Tetragonal Ti8Si from first principles

The starting structure is a calculated one from the Alexandria database (agm003300461).

Our DFT code relaxed the cell in r2SCAN, with our DFT code's soft PAW datasets, plane waves to 500 eV, Gaussian smearing of 0.1 eV. That geometry also served for the hybrid HSE06 (our DFT code). A copy was also relaxed with PBEsol (our DFT code) and the machine-learned potential PET-OMat-S.

Computing times, on virtual CPUs of a shared AMD EPYC server
Method | k-points | One run
r2SCAN (our DFT code) | 9×9×9 | 54 s on 1 CPU
r2SCAN (VASP) | 9×9×9 | not given
PBEsol (our DFT code) | 9×9×9 | 40 s on 1 CPU
TM (VASP) | 9×9×9 | not given
r2SCAN (our DFT code, second run) | 9×9×9 | 52 s on 1 CPU
HSE06 (our DFT code) | 9×9×9 | 61 s on 16 CPUs
PET-OMat-S | n/a | under 1 s on 1 CPU
One run is the wall time to compute the 9-atom cell from scratch, at fixed geometry with those k-points, plus any analysis of its bands, orbitals and charges, which differs between methods.

HSE06 tends to make a metal's bands too wide and its moments too large, so a GGA is often nearer to measurement. The density of states is a broadened average over interpolated bands, and can be 20% or more from the value at the Fermi level itself.

Property | r2SCAN | HSE06 | PBEsol | PET-OMat-S
Formation energy (eV/atom) | −0.175 | n/a | −0.203 | −0.171
Volume per atom (Å³) | 16.45 | n/a | 15.93 | 16.56
Bulk modulus (GPa) | n/a | n/a | 127 | 114
Density of states at E_F (states/eV per atom) | 1.16 | 0.82 | 1.19 | n/a
Shear modulus (GPa) | n/a | n/a | 48 | 35
Debye temperature from elasticity (K) | n/a | n/a | 423 | 364
Highest phonon at Γ (cm⁻¹) | n/a | n/a | 316 | 295

It has no band gap in r2SCAN, and the states at the Fermi level are mainly Ti d. It has none in HSE06 either.

At 0 K, PBEsol finds no imaginary vibration at the zone centre.

The crystal is tetragonal, I4/mmm (No. 139), with a = 8.670 Å, c = 3.939 Å. Its sites are Si 2a (0, 0, 0); Ti 8h (0.340, 0.340, 0), 8i (0, 0.329, 0).